Relaxed structures: YScFe2CGe2

One point defect at a time was put into YScFe2CGe2: Fe-on-C antisite; Y interstitial. The perfect cell has 28 atoms. Its lattice was held, and the atoms relaxed.

YScFe2CGe2 (Cm), relaxed in r2SCAN+rVV10:
{"group": "Cm", "cell": {"a": 10.417, "b": 3.877, "c": 6.619, "beta": 128.26}, "sites": [["C", "2a", 0.0628, 0.5, 0.3026], ["Fe", "2a", 0.2574, 0.5, 0.382], ["Fe", "2a", 0.3625, 0, 0.1999], ["Ge", "2a", 0.2181, 0.5, 0.9891], ["Ge", "2a", 0.3976, 0, 0.5831], ["Sc", "2a", 0.1133, 0, 0.5716], ["Y", "2a", 0.0007, 0, 0]]}

A neutral Fe-on-C antisite in YScFe2CGe2 (Cm), 28-atom cell, relaxed in r2SCAN:
28
Lattice="-4.1056 3.8864 5.2258 4.1056 3.8864 -5.2258 -6.3459 3.8864 -5.2024" pbc="T T T"
Sc -3.326 7.773 -7.454
Ge -4.045 5.851 -5.294
Ge -4.045 9.695 -5.294
Y -1.128 5.827 -5.192
Fe -3.505 3.886 -4.237
Fe -3.393 7.773 -4.189
C -6.926 5.832 -3.654
C -1.704 7.773 -3.7
C -6.926 9.714 -3.654
Fe -1.752 3.886 -3.192
Fe 0.271 3.886 -3.214
Fe -5.226 5.812 -3.236
Fe -5.226 9.733 -3.236
Sc -7.522 7.773 -2.265
Ge 0.651 1.91 -2.188
Ge -4.518 3.886 -2.159
Ge 0.651 5.863 -2.188
Ge -4.653 7.773 -2.196
Sc -2.31 1.716 -2.141
Sc -2.31 6.057 -2.141
Ge -2.899 3.886 -0.103
Y -0.009 3.886 -0.078
Ge -2.905 7.773 -0.068
Y -5.234 5.832 0.034
Y -0.027 7.773 -0.036
Fe -2.247 1.961 1.032
Fe -2.247 5.812 1.032
Fe -4.115 3.886 1.981

A neutral Fe-on-C antisite in YScFe2CGe2 (Cm), 28-atom cell, relaxed in PBEsol:
28
Lattice="-4.0532 3.8595 5.1745 4.0532 3.8595 -5.1745 -6.3115 3.8595 -5.188" pbc="T T T"
Sc -3.322 7.719 -7.409
Ge -4.027 5.802 -5.295
Ge -4.027 9.636 -5.295
Y -1.138 5.773 -5.149
Fe -3.477 3.86 -4.208
Fe -3.389 7.719 -4.185
C -6.885 5.793 -3.653
C -1.697 7.719 -3.705
C -6.885 9.645 -3.653
Fe 0.263 3.86 -3.191
Fe -5.184 5.769 -3.235
Fe -5.184 9.669 -3.235
Fe -1.764 3.86 -3.06
Sc -7.462 7.719 -2.274
Ge 0.632 1.89 -2.154
Ge 0.632 5.829 -2.154
Ge -4.632 7.719 -2.182
Sc -2.299 1.671 -2.139
Ge -4.503 3.86 -2.142
Sc -2.299 6.048 -2.139
Ge -2.853 3.86 -0.179
Y -0.004 3.86 -0.071
Ge -2.885 7.719 -0.091
Y -5.191 5.805 0.025
Y -0.032 7.719 -0.031
Fe -2.238 1.952 1.008
Fe -2.238 5.767 1.008
Fe -4.056 3.86 1.929

A neutral Fe-on-C antisite in YScFe2CGe2 (Cm), 28-atom cell, relaxed in r2SCAN+rVV10:
28
Lattice="-4.0897 3.8774 5.2048 4.0897 3.8774 -5.2048 -6.3271 3.8774 -5.186" pbc="T T T"
Sc -3.318 7.755 -7.423
Ge -4.034 5.837 -5.283
Ge -4.034 9.673 -5.283
Y -1.128 5.812 -5.174
Fe -3.493 3.877 -4.225
Fe -3.386 7.755 -4.179
C -1.699 7.755 -3.689
C -6.906 5.819 -3.642
C -6.906 9.691 -3.642
Fe -1.749 3.877 -3.167
Fe 0.27 3.877 -3.202
Fe -5.206 5.799 -3.226
Fe -5.206 9.711 -3.226
Sc -7.496 7.755 -2.254
Ge 0.647 1.904 -2.176
Ge -4.504 3.877 -2.15
Ge 0.647 5.85 -2.176
Ge -4.639 7.755 -2.185
Sc -2.302 1.71 -2.131
Sc -2.302 6.045 -2.131
Ge -2.887 3.877 -0.116
Y -0.01 3.877 -0.077
Ge -2.897 7.755 -0.074
Y -5.217 5.82 0.03
Y -0.028 7.755 -0.035
Fe -2.243 1.957 1.023
Fe -2.243 5.798 1.023
Fe -4.095 3.877 1.97

A neutral Y interstitial in YScFe2CGe2 (Cm), 28-atom cell, relaxed in r2SCAN:
29
Lattice="-4.1056 3.8864 5.2258 4.1056 3.8864 -5.2258 -6.3459 3.8864 -5.2024" pbc="T T T"
Sc -3.355 7.94 -7.441
Ge 1.224 4.097 -5.296
Ge -3.991 5.801 -5.278
Y -1.102 5.935 -5.277
Ge -4.015 9.834 -5.284
Y -6.25 7.978 -5.066
Fe -3.438 7.782 -4.267
Fe -3.282 3.901 -4.061
C -1.565 4.067 -3.752
C -1.725 7.817 -3.803
C -6.943 5.927 -3.692
C -7 9.907 -3.647
Fe -5.25 5.807 -3.28
Fe 0.13 4.093 -3.215
Fe -5.312 9.784 -3.249
Sc -2.96 9.239 -2.533
Y -2.316 6.005 -2.181
Ge 0.663 6.021 -2.155
Ge -4.928 7.729 -2.211
Sc -7.61 7.867 -2.235
Ge 0.857 2.079 -2.106
Ge -4.575 3.94 -2.129
Sc -1.512 2.971 -1.815
Y -0.008 0.131 -0.029
Y -5.232 5.953 0.042
Ge -2.889 4.135 0.091
Fe -2.266 2.141 1.064
Fe -2.302 6.088 1.087
Fe -4.192 4.091 2.028

A neutral Y interstitial in YScFe2CGe2 (Cm), 28-atom cell, relaxed in PBEsol:
29
Lattice="-4.0532 3.8595 5.1745 4.0532 3.8595 -5.1745 -6.3115 3.8595 -5.188" pbc="T T T"
Sc -3.344 7.89 -7.393
Ge 1.186 4.098 -5.304
Ge -3.964 5.754 -5.273
Ge -4 9.77 -5.28
Y -1.111 5.882 -5.224
Y -6.218 7.928 -5.051
Fe -3.435 7.722 -4.255
Fe -3.287 3.883 -4.052
C -1.727 7.761 -3.777
C -1.572 4.006 -3.694
C -6.889 5.897 -3.685
C -6.973 9.843 -3.65
Fe -5.197 5.773 -3.27
Fe 0.131 4.05 -3.197
Fe -5.29 9.722 -3.243
Sc -2.963 9.232 -2.592
Y -2.294 5.953 -2.174
Ge -4.881 7.684 -2.181
Sc -7.544 7.804 -2.25
Ge 0.873 2.063 -2.089
Ge -4.553 3.915 -2.106
Ge 0.641 5.972 -2.119
Sc -1.476 2.879 -1.749
Y -0.014 0.132 -0.021
Y -5.191 5.914 0.025
Ge -2.885 4.102 0.064
Fe -2.297 6.061 1.03
Fe -2.248 2.132 1.055
Fe -4.146 4.065 2.012

A neutral Y interstitial in YScFe2CGe2 (Cm), 28-atom cell, relaxed in r2SCAN+rVV10:
29
Lattice="-4.0897 3.8774 5.2048 4.0897 3.8774 -5.2048 -6.3271 3.8774 -5.186" pbc="T T T"
Sc -3.345 7.922 -7.41
Ge 1.214 4.092 -5.288
Ge -3.978 5.788 -5.263
Y -1.101 5.918 -5.255
Ge -4.005 9.812 -5.273
Y -6.231 7.961 -5.051
Fe -3.432 7.765 -4.256
Fe -3.279 3.894 -4.052
C -1.721 7.8 -3.788
C -1.563 4.048 -3.73
C -6.921 5.916 -3.68
C -6.983 9.884 -3.637
Fe -5.229 5.797 -3.267
Fe 0.132 4.079 -3.203
Fe -5.296 9.763 -3.237
Sc -2.955 9.234 -2.538
Y -2.307 5.987 -2.173
Ge -4.907 7.714 -2.197
Sc -7.581 7.846 -2.228
Ge 0.863 2.074 -2.097
Ge -4.563 3.933 -2.118
Ge 0.659 6.004 -2.144
Sc -1.498 2.945 -1.792
Y -0.009 0.131 -0.028
Y -5.216 5.939 0.037
Ge -2.886 4.124 0.085
Fe -2.261 2.136 1.056
Fe -2.299 6.076 1.071
Fe -4.175 4.083 2.024
